Relaxed structures from a DFT study of interstitial Cr in MgAl2O4 (Fd-3m)

They can include metastable forms and reference structures, such as a clean host or a free molecule. Learned potentials proposed many of the starting structures, and made any amorphous part.

A periodic cell (Al24CrMg12O48, charge +5, net moment 1 μB), relaxed in HSE06:
85
Lattice="-8.0847 -4.0424 4.0424 -4.0424 4.0424 8.0847 -4.0424 8.0847 -4.0424" pbc="T T T"
Al -4.068 6.064 -1.983
Al -6.028 8.068 -2.037
O -5.994 6.209 -1.83
O -10.015 3.9 -0.074
O -4.276 6.246 -0.08
Al -1.943 2.003 -0.046
Al -6.091 5.932 0.027
O -5.973 8.283 -0.048
Al -8.107 4.039 0.077
O -6.192 4.104 0.139
O -3.839 1.916 0.166
O -7.952 6.092 0.161
Mg -7.861 8.373 0.503
Mg -7.053 1.046 1.078
Mg -11.105 5.079 1.107
O -7.957 4.169 1.941
O -6.137 5.936 1.919
O -3.887 0.133 2.003
Al -4.038 2.034 2.02
Al -10.067 0.018 2.093
O -10.215 1.925 2.078
O -4.023 3.935 2.15
Al -6.041 4.04 2.059
Al -8.042 6.051 2.131
O -8.14 -0.103 2.194
O -2.065 1.948 2.16
O -5.884 2.147 2.189
O -12.244 3.945 2.209
O -9.959 6.159 2.241
Al -10.079 8.077 2.163
O -8.177 7.942 2.276
Mg -5.108 -1.116 2.899
Mg -5.071 7.124 3.047
Mg -9.04 3.064 3.11
O -8.119 -1.903 3.948
O -3.926 2.135 3.958
O -5.887 3.917 3.955
O -8.095 6.163 4.026
O -9.957 7.958 4.041
O -9.931 -0.133 4.135
Al -7.947 0 4.054
Al -6.055 2.051 4.09
Al -12.064 3.978 4.066
Al -4.057 4.076 4.071
Cr -13.893 6.106 4.145
O -12.255 6.052 4.087
Al -9.912 6.09 4.1
Al -8.018 8.106 4.123
O -5.943 0.132 4.187
O -7.898 1.908 4.171
O -10.231 4.207 4.187
O -6.124 8.246 4.24
O -7.933 10.015 4.239
Mg -11.247 1.121 4.936
Mg -6.986 5.035 5.113
Mg -11.129 9.082 5.086
O -7.85 0.139 5.949
O -12.006 4.216 5.938
O -3.894 4.166 5.944
O -10.231 5.989 5.95
O -14.024 6.188 5.913
O -6.099 1.934 5.986
Al -7.974 2.058 6.088
Al -10.069 4.078 6.079
O -7.932 8.218 6.059
Mg -9.667 -0.187 6.237
O -9.963 2.003 6.19
O -8.188 3.939 6.187
O -5.903 6.21 6.207
O -12.251 7.957 6.25
Al -14.157 8.107 6.151
Al -12.037 6.076 6.257
Mg -4.965 3.027 7.104
Mg -9.051 7.05 7.109
O -8.19 2.162 8.005
O -9.979 3.996 7.971
O -12.292 6.162 8.047
Al -10.091 2.162 8.077
Al -8.034 4.062 8.103
O -10.155 -0.153 8.166
O -11.951 1.906 8.166
O -6.113 4.188 8.244
Al -14.154 6.071 8.317
O -10.196 1.844 9.903
Al -12.105 2.029 10.106

A periodic cell (Al24CrMg12O48, charge -4, net moment 4 μB), relaxed in HSE06:
85
Lattice="-8.0847 -4.0424 4.0424 -4.0424 4.0424 8.0847 -4.0424 8.0847 -4.0424" pbc="T T T"
Al -6.042 8.026 -2.082
O -5.907 6.112 -2.001
Al -3.955 6.116 -1.945
O -3.77 4.325 -1.776
O -6.06 7.792 -0.245
Al -6.049 5.995 -0.095
O -4.137 6.238 -0.08
Al -1.975 2.005 -0.01
O -9.942 4.039 -0.047
Al -8.033 4.045 -0.048
O -6.097 4.121 -0.045
O -3.89 1.908 0.096
O -7.937 5.918 0.079
Mg -6.523 9.182 0.941
Mg -11.11 5.065 1.045
Mg -7.094 1.037 1.064
O -7.81 4.045 1.755
Al -5.901 4.028 1.844
O -5.999 5.814 1.781
O -3.906 0.106 1.87
O -2.038 1.886 1.868
Al -3.934 2.022 2.003
O -10.119 2.091 2.02
O -5.853 2.193 2.009
O -3.99 3.902 2.039
Al -7.929 5.95 2.047
O -8.245 -0.122 2.088
Al -10.102 0.05 2.075
O -12.244 3.983 2.172
O -9.848 5.962 2.212
O -7.427 7.727 2.227
Al -10.422 7.817 2.43
Mg -5.028 -0.996 3.036
Mg -9.102 3.46 3.066
Mg -5.291 7.067 3.082
O -6.278 0.363 3.696
O -5.793 3.985 3.713
Al -6.344 2.232 3.835
O -8.084 5.383 3.836
O -8.133 -1.891 3.92
O -9.929 -0.141 3.946
O -3.889 2.146 3.872
O -11.191 7.297 3.891
Al -8.12 8.337 3.855
Al -8.081 0.065 3.972
O -8.16 2.031 4.018
Al -3.965 4.033 3.994
Al -12.233 4.03 4.1
Al -9.74 6.112 4.212
O -10.419 4.248 4.266
O -6.156 8.302 4.314
O -7.857 10.174 4.309
O -12.807 5.685 4.414
Mg -11.024 8.96 4.923
Mg -11.059 1.04 4.962
Cr -4.846 0.822 5.195
Mg -6.895 4.706 5.185
O -6.465 2.673 5.647
O -8.094 0.24 5.823
Al -8.17 2.142 6.005
O -3.94 4.165 5.954
O -10.337 5.944 6.046
O -12.125 4.111 6.118
Al -12.215 6.076 6.106
Al -14.164 8.129 6.136
O -10.056 2.169 6.189
Al -10.264 4.067 6.154
O -8.407 4.057 6.249
O -5.949 6.129 6.184
O -12.265 8.01 6.193
O -14.11 6.289 6.398
Mg -9.001 7.049 6.929
Mg -5.093 2.849 7.048
Mg -9.011 -0.995 7.163
O -8.208 2.148 7.952
O -12.219 6.197 8
Al -10.122 2.038 8.104
O -10.047 3.919 8.07
Al -8.112 4.053 8.084
O -10.189 0.162 8.222
O -12.039 1.917 8.187
O -6.157 4.137 8.159
Al -14.097 6.167 8.237
O -10.228 1.934 10.012
Al -12.144 2.018 10.086

A periodic cell (Al24CrMg12O48, charge -1, net moment 3 μB), relaxed in HSE06:
85
Lattice="-8.0847 -4.0424 4.0424 -4.0424 4.0424 8.0847 -4.0424 8.0847 -4.0424" pbc="T T T"
Al -6.04 8.029 -2.073
Al -4.025 6.049 -2.04
O -5.894 6.118 -1.99
O -5.958 7.833 -0.215
O -7.826 5.888 -0.078
Al -5.992 5.992 -0.093
O -4.106 6.142 -0.139
Al -1.999 2.006 -0.007
O -9.966 4.02 -0.027
Al -8.056 4.055 0
O -3.911 1.906 0.102
O -6.117 4.098 0.069
Mg -6.499 9.308 0.851
Mg -7.059 1.003 1.063
Mg -11.122 5.118 1.066
O -6.06 5.89 1.819
O -3.917 0.089 1.872
O -2.107 1.873 1.894
O -7.953 4.231 1.881
Al -7.931 6.197 1.88
Al -10.104 -0.003 2.047
O -10.221 1.943 1.951
Al -4.01 2.003 2.019
Al -5.997 4.063 1.952
O -8.233 -0.117 2.103
O -5.923 2.206 2.081
O -12.232 3.885 2.1
O -4.076 3.902 2.13
O -7.414 8.035 2.229
Al -10.468 7.783 2.331
O -11.006 6.16 2.674
Mg -5.039 -1.075 2.973
Mg -9.148 3.16 2.978
Mg -5.144 7.077 3.044
O -6.274 0.286 3.774
O -5.921 4.001 3.848
O -8.177 -1.877 3.921
O -10 -0.118 3.924
O -4.087 2.105 3.949
O -8.192 6.166 3.871
Al -8.103 0.062 3.973
Al -6.201 2.159 3.955
Al -12.17 4.021 4.035
Al -4.002 4.041 4.032
Al -7.975 8.116 4.002
O -8.077 2.008 4.076
O -9.958 7.954 4.078
O -10.279 4.181 4.2
Al -10.008 6.024 4.159
O -7.958 9.995 4.166
O -6.086 8.222 4.276
O -12.618 5.783 4.427
Cr -4.778 0.313 5.034
Mg -7.049 5.027 5.043
Mg -11.086 1.012 5.058
Mg -11.15 9.107 5.087
O -6.277 2.216 5.808
O -8.088 0.245 5.899
O -3.921 4.171 5.95
O -7.942 8.168 5.945
Al -8.105 2.119 6.008
O -12.03 4.103 6.048
O -10.294 5.958 5.962
Al -10.179 4.03 6.119
Al -14.147 8.115 6.112
O -10.009 2.16 6.18
O -8.279 4.02 6.163
Al -12.198 6.049 6.165
O -5.952 6.147 6.176
O -12.245 7.963 6.182
O -14.082 6.291 6.378
Mg -9.003 -1.094 7.038
Mg -5.031 3.002 7.036
Mg -9.066 7.041 7.04
O -8.183 2.146 7.946
O -9.996 3.932 8.008
O -12.218 6.199 8.045
Al -10.105 2.003 8.07
Al -8.082 4.052 8.071
O -10.182 0.09 8.186
O -12.017 1.906 8.177
O -6.158 4.139 8.161
Al -14.139 6.11 8.176
O -10.219 1.902 9.967
Al -12.134 2.026 10.088

A periodic cell (Al24CrMg12O48, charge +3, net moment 3 μB), relaxed in HSE06:
85
Lattice="-8.0847 -4.0424 4.0424 -4.0424 4.0424 8.0847 -4.0424 8.0847 -4.0424" pbc="T T T"
O -5.961 6.145 -2.115
Al -4.036 6.057 -2.026
O -4.178 6.13 -0.171
O -5.945 7.904 -0.219
O -9.998 3.892 -0.115
Al -6.081 6.02 -0.103
Al -2.041 2.054 -0.017
Al -8.105 4.006 0.007
O -3.96 1.961 0.104
O -6.185 4.16 0.089
O -7.982 5.926 0.071
Mg -11.147 5.033 0.95
Mg -7.06 1.011 1.011
Mg -6.309 8.272 1.576
O -3.964 0.154 1.908
O -10.246 1.896 1.855
O -2.158 1.958 1.91
O -7.965 4.142 1.897
O -6.202 6.105 1.871
Al -2.056 0.084 2.014
Al -4.042 2.043 2.02
Al -6.06 4.044 2.004
Al -8.122 6 1.98
O -8.208 -0.098 2.104
O -5.945 2.149 2.125
O -12.241 3.907 2.078
O -4.16 3.962 2.141
O -9.997 6.181 2.094
O -8.203 8.109 2.088
Mg -9.114 3.019 3.007
Mg -5.048 -0.96 3.055
Mg -4.953 6.936 3.179
O -8.211 -1.888 3.927
O -10.002 -0.082 3.902
O -5.965 3.98 3.89
O -8.225 6.173 3.881
O -10.017 8.03 3.899
Al -8.105 0.014 4.018
Al -6.11 2.057 3.983
O -4.185 2.171 4.031
Al -12.116 4.012 3.954
Al -4.03 4.066 4.014
Al -10.129 6.036 4.014
Al -8.103 8.028 4.045
O -6.197 8.182 4.034
O -8.014 9.985 3.971
O -6.208 0.146 4.143
O -12.021 5.937 4.136
O -7.978 1.947 4.167
O -10.248 4.119 4.151
Mg -11.123 1.004 5.031
Mg -7.081 5.038 5.06
Mg -11.268 8.924 5.118
O -3.911 4.02 5.94
O -12.196 4.13 5.916
O -10.236 5.922 5.938
O -7.982 8.205 5.888
Al -6.123 -0.039 6.01
O -7.982 0.155 5.952
O -6.044 1.934 5.959
Al -8.158 2.037 6.033
Cr -4.057 2.084 5.971
Al -12.103 6.023 6.048
Al -6.062 8.071 6.049
Al -10.099 4.026 6.052
O -14.198 6.123 6.146
O -5.955 6.189 6.142
O -10.028 2.132 6.2
O -8.218 3.93 6.168
O -12.304 7.863 6.202
Mg -9.099 7.082 7.044
Mg -9.11 -1.011 7.071
Mg -5.858 2.459 7.852
O -12.261 6.12 7.942
O -8.053 2.157 7.954
O -10.01 3.908 7.967
Al -10.082 2.016 8.119
Al -8.128 4.129 8.088
Al -14.13 6.061 8.097
O -10.165 0.135 8.209
O -6.225 4.242 8.211
O -11.965 1.859 8.285
O -10.2 1.9 10.034
Al -10.106 0.029 10.112
Al -12.135 2.016 10.153

A periodic cell (Al24CrMg12O48, charge -1, net moment 3 μB), relaxed in DD-RSH-CAM:
85
Lattice="-8.0847 -4.0424 4.0424 -4.0424 4.0424 8.0847 -4.0424 8.0847 -4.0424" pbc="T T T"
Al -6.036 8.027 -2.079
Al -4.029 6.047 -2.048
O -5.892 6.123 -1.985
O -5.953 7.831 -0.224
O -7.827 5.904 -0.056
Al -5.995 5.996 -0.095
O -4.113 6.146 -0.147
Al -1.998 2.006 -0.008
O -9.965 4.012 -0.027
Al -8.056 4.06 0.004
O -3.907 1.899 0.109
O -6.112 4.106 0.06
Mg -6.458 9.298 0.864
Mg -7.06 1.008 1.061
Mg -11.113 5.132 1.079
O -6.05 5.88 1.815
O -3.911 0.093 1.874
O -10.231 1.94 1.936
O -2.103 1.866 1.885
Al -5.978 4.059 1.938
O -7.924 4.21 1.873
Al -7.904 6.16 1.9
Al -10.103 -0.006 2.04
Al -3.998 2.004 2.023
O -8.236 -0.122 2.104
O -5.911 2.213 2.078
O -12.233 3.881 2.102
O -4.066 3.895 2.126
O -7.428 8.001 2.21
Al -10.487 7.785 2.375
O -11.039 6.177 2.697
Mg -5.051 -1.073 2.962
Mg -9.162 3.162 2.965
Mg -5.133 7.067 3.049
O -6.273 0.318 3.773
O -5.908 4.002 3.821
O -8.178 -1.869 3.918
O -9.995 -0.122 3.914
O -4.047 2.103 3.946
Al -6.244 2.183 3.933
O -8.192 6.164 3.878
Al -8.103 0.065 3.97
Al -12.172 4.016 4.034
Al -3.991 4.034 4.029
Al -7.964 8.108 3.999
O -8.096 2.009 4.062
O -9.975 7.92 4.115
O -10.291 4.188 4.199
Al -10.011 6.02 4.171
O -7.963 9.981 4.159
O -6.091 8.219 4.273
O -12.625 5.769 4.438
Cr -4.775 0.348 5.025
Mg -11.08 1.015 5.05
Mg -7.038 5.002 5.053
Mg -11.153 9.106 5.101
O -6.31 2.309 5.762
O -8.083 0.26 5.897
O -3.914 4.17 5.945
O -7.934 8.172 5.941
Al -8.111 2.129 6.003
O -10.305 5.944 5.967
Al -10.189 4.03 6.126
O -12.029 4.098 6.052
Al -14.149 8.112 6.119
O -10.008 2.168 6.185
O -8.302 4.022 6.172
Al -12.199 6.047 6.169
O -5.945 6.144 6.181
O -12.253 7.962 6.198
O -14.075 6.292 6.385
Mg -9.005 -1.102 7.039
Mg -5.045 3.006 7.028
Mg -9.062 7.038 7.034
O -8.183 2.151 7.944
O -9.996 3.924 8.013
O -12.223 6.205 8.039
Al -10.102 1.999 8.071
Al -8.086 4.052 8.074
O -10.18 0.096 8.197
O -12.006 1.896 8.188
O -6.166 4.143 8.164
Al -14.144 6.111 8.172
O -10.223 1.896 9.965
Al -12.134 2.021 10.09

A periodic cell (Al24CrMg12O48, charge -1, atomic moments summing to 2.6 μB), relaxed in r2SCAN:
85
Lattice="-8.0847 -4.0424 4.0424 -4.0424 4.0424 8.0847 -4.0424 8.0847 -4.0424" pbc="T T T"
Al -6.04 8.027 -2.076
Al -4.027 6.046 -2.041
O -5.896 6.116 -1.99
O -5.962 7.83 -0.217
O -7.83 5.886 -0.077
Al -5.992 5.988 -0.094
O -4.106 6.14 -0.142
Al -1.998 2.007 -0.007
O -9.967 4.016 -0.022
Al -8.056 4.054 0.001
O -3.91 1.905 0.099
O -6.117 4.094 0.07
Mg -6.501 9.307 0.85
Mg -7.061 1.002 1.064
Mg -11.126 5.114 1.067
O -6.047 5.891 1.815
O -3.917 0.093 1.873
O -2.106 1.871 1.893
O -7.956 4.22 1.883
Al -7.917 6.185 1.88
Al -10.104 -0.003 2.045
O -10.223 1.941 1.952
Al -4.009 2.01 2.015
Al -5.997 4.062 1.956
O -8.233 -0.116 2.105
O -5.923 2.203 2.08
O -12.233 3.882 2.102
O -4.074 3.907 2.125
O -7.42 8.03 2.223
Al -10.47 7.793 2.34
O -11.007 6.166 2.669
Mg -5.035 -1.072 2.976
Mg -9.153 3.159 2.979
Mg -5.14 7.073 3.047
O -6.271 0.287 3.779
O -5.917 4.005 3.85
O -8.174 -1.873 3.925
O -9.998 -0.118 3.922
O -4.083 2.105 3.946
O -8.194 6.169 3.868
Al -8.104 0.066 3.974
Al -6.205 2.164 3.954
Al -12.173 4.018 4.037
Al -4 4.04 4.027
Al -7.974 8.117 4.003
O -8.08 2.01 4.075
O -9.955 7.952 4.086
O -10.282 4.181 4.199
Al -10.007 6.022 4.159
O -7.961 9.994 4.165
O -6.086 8.219 4.273
O -12.621 5.782 4.424
Cr -4.784 0.323 5.043
Mg -7.048 5.024 5.041
Mg -11.085 1.013 5.054
Mg -11.154 9.107 5.09
O -6.28 2.233 5.806
O -8.089 0.246 5.9
O -3.918 4.173 5.947
O -7.943 8.164 5.945
Al -8.109 2.121 6.006
O -12.031 4.101 6.047
O -10.297 5.956 5.963
Al -10.182 4.03 6.12
Al -14.145 8.115 6.115
O -10.01 2.161 6.177
O -8.282 4.023 6.162
Al -12.202 6.044 6.164
O -5.952 6.147 6.176
O -12.244 7.959 6.183
O -14.085 6.291 6.378
Mg -9.002 -1.095 7.038
Mg -5.026 3.005 7.037
Mg -9.067 7.037 7.04
O -8.18 2.147 7.944
O -9.997 3.933 8.01
O -12.217 6.199 8.045
Al -10.103 2.005 8.069
Al -8.083 4.054 8.071
O -10.177 0.092 8.188
O -12.014 1.906 8.18
O -6.159 4.141 8.159
Al -14.14 6.106 8.177
O -10.216 1.902 9.966
Al -12.132 2.029 10.091

A periodic cell (Al24CrMg12O48, charge +3, net moment 3 μB), relaxed in DD-RSH-CAM:
85
Lattice="-8.0847 -4.0424 4.0424 -4.0424 4.0424 8.0847 -4.0424 8.0847 -4.0424" pbc="T T T"
O -5.953 6.147 -2.117
Al -4.037 6.056 -2.021
O -4.178 6.129 -0.174
O -5.934 7.89 -0.221
O -9.994 3.889 -0.125
Al -6.078 6.018 -0.097
Al -2.04 2.05 -0.013
Al -8.108 4.007 0.001
O -3.957 1.954 0.111
O -6.189 4.164 0.093
O -7.978 5.92 0.074
Mg -11.146 5.03 0.948
Mg -7.064 1.008 1.008
Mg -6.307 8.272 1.564
O -10.253 1.895 1.848
O -3.963 0.16 1.913
O -2.163 1.953 1.913
O -7.963 4.146 1.889
O -6.211 6.11 1.865
Al -2.058 0.083 2.021
Al -4.044 2.042 2.022
Al -6.064 4.034 2.004
Al -8.12 5.997 1.98
O -8.213 -0.101 2.111
O -5.946 2.15 2.13
O -12.24 3.904 2.085
O -4.169 3.957 2.143
O -9.988 6.187 2.094
O -8.196 8.12 2.096
Mg -9.112 3.018 3.009
Mg -5.051 -0.963 3.056
Mg -4.962 6.945 3.176
O -8.215 -1.888 3.92
O -9.997 -0.089 3.903
O -5.971 3.978 3.882
O -8.227 6.179 3.876
O -10.011 8.02 3.896
Al -8.102 0.012 4.022
Al -6.112 2.057 3.984
O -4.204 2.19 4.031
Al -12.113 4.01 3.955
Al -4.036 4.071 4.011
Al -10.127 6.036 4.012
Al -8.103 8.03 4.045
O -6.201 8.188 4.045
O -8.02 9.979 3.965
O -6.211 0.148 4.15
O -12.012 5.934 4.138
O -7.972 1.944 4.175
O -10.25 4.122 4.158
Mg -11.122 1.001 5.035
Mg -7.079 5.04 5.061
Mg -11.262 8.924 5.114
O -7.975 0.157 5.949
O -3.896 4.021 5.92
O -12.206 4.139 5.908
O -10.24 5.914 5.936
O -7.979 8.209 5.884
Al -6.12 -0.036 6.013
O -6.036 1.924 5.966
Al -8.155 2.034 6.037
Cr -4.056 2.085 5.972
Al -12.099 6.022 6.047
Al -10.084 4.028 6.052
O -5.951 6.192 6.15
Al -6.063 8.071 6.054
O -10.019 2.139 6.203
O -8.217 3.926 6.174
O -14.205 6.119 6.153
O -12.307 7.861 6.195
Mg -9.097 7.08 7.048
Mg -9.109 -1.011 7.073
O -8.045 2.162 7.948
Mg -5.86 2.469 7.857
O -12.265 6.126 7.936
O -10.003 3.902 7.965
Al -10.095 2.015 8.116
Al -8.127 4.126 8.096
Al -14.131 6.061 8.093
O -10.167 0.144 8.204
O -6.236 4.242 8.23
O -11.972 1.863 8.279
O -10.207 1.898 10.024
Al -10.106 0.032 10.104
Al -12.136 2.018 10.149
